Relaxed structures: Hf3Ti4N7

In Hf3Ti4N7, every Ti atom was replaced by Si or Zr. Each began in the structure of Hf3Ti4N7, and the atoms and the lattice relaxed within its symmetry.

Hf3Zr4N7 (Immm), relaxed in r2SCAN (VASP):
{"group": "Immm", "cell": {"a": 3.213, "b": 4.553, "c": 22.643}, "sites": [["Hf", "2a", 0, 0, 0], ["Hf", "4i", 0, 0, 0.2863], ["N", "2d", 0, 0.5, 0], ["N", "4j", 0, 0.5, 0.1457], ["N", "4j", 0, 0.5, 0.283], ["N", "4j", 0, 0.5, 0.4316], ["Zr", "4i", 0, 0, 0.1424], ["Zr", "4i", 0, 0, 0.4274]]}

Hf3Zr4N7 (Immm), held on the lattice of Hf3Ti4N7, relaxed in PBE (VASP):
{"group": "Immm", "cell": {"a": 3.108, "b": 4.386, "c": 21.757}, "sites": [["Hf", "2a", 0, 0, 0], ["Hf", "4i", 0, 0, 0.286], ["N", "2d", 0, 0.5, 0], ["N", "4j", 0, 0.5, 0.1448], ["N", "4j", 0, 0.5, 0.284], ["N", "4j", 0, 0.5, 0.4305], ["Zr", "4i", 0, 0, 0.1426], ["Zr", "4i", 0, 0, 0.4278]]}
